Tetragonal TiSiC from first principles

This crystal was modelled from TiMoC (I-4m2; itself made from Ti2N by substitution) by replacing Mo by Si.

Method
The DFT code relaxed the cell in PBEsol, with the DFT code's soft PAW datasets, plane waves to 420 eV, Gaussian smearing of 0.1 eV. A copy was also relaxed with the machine-learned potential PET-OMAD-S.

Computing times, on virtual CPUs of a shared Intel Xeon (Granite Rapids) server
Method | k-points | One run
PBEsol | 11×11×11 | 59 s on 1 CPU
PET-OMAD-S | n/a | under 1 s on 1 CPU
One run is the wall time to compute the 6-atom cell from scratch, at fixed geometry with those k-points, plus any analysis of its bands, orbitals and charges, which differs between methods.

The cell's proportions changed by 24% as it relaxed. A machine-learned potential finds that this structure, once disturbed, distorts and gains at least 253 meV per atom. The formation energy's elemental references include diamond-cubic C. The plasma energy is the unscreened one, from the bands' slopes on the Fermi surface, which was sampled on a fine grid of its own, and not on the k-mesh. It is not the plasmon's energy, which is shifted by transitions between bands. Among metals that have been measured, Drude fits to optical data mostly come within 10% of such values for simple and noble metals. They are up to about 40% lower for transition metals and their compounds, and lower still for strongly correlated ones. The mean over directions is a root mean square. The product ρλ of resistivity and mean free path follows from the Fermi surface alone, which was sampled on a fine grid of its own, and not on the k-mesh. It assumes one mean free path λ for all electrons, and gives neither ρ nor λ by itself. The smaller it is, the less resistivity a thin film's or wire's surfaces add. As a guide to real films it is rough: among metals that have been measured, fits to resistivity against thickness match it for some, and are larger for most, at times tenfold. The mean over directions is a harmonic one.

Structure
The crystal is tetragonal, I-4m2 (No. 119), with a = 4.410 Å, c = 7.124 Å. Its sites are C 2c (0, 1/2, 1/4), 2a (0, 0, 0); Ti 4e (0, 0, 0.282); Si 4f (1/2, 0, 0.011).

Properties
Formation energy (eV/atom): PBEsol gives −0.047, PET-OMAD-S gives −0.077
Volume per atom (Å³): PBEsol gives 11.54, PET-OMAD-S gives 11.46
Drude plasma energy (mean over directions), in eV: PBEsol gives 2.90
Resistivity times mean free path, ρλ (mean over directions), in 10⁻¹⁶ Ω m²: PBEsol gives 15.2

It has no band gap in PBEsol, and the states at the Fermi level are mainly Ti d and C p.

Stability
At 0 K, PBEsol finds it unstable, with imaginary vibration at the zone centre (down to 180i cm⁻¹).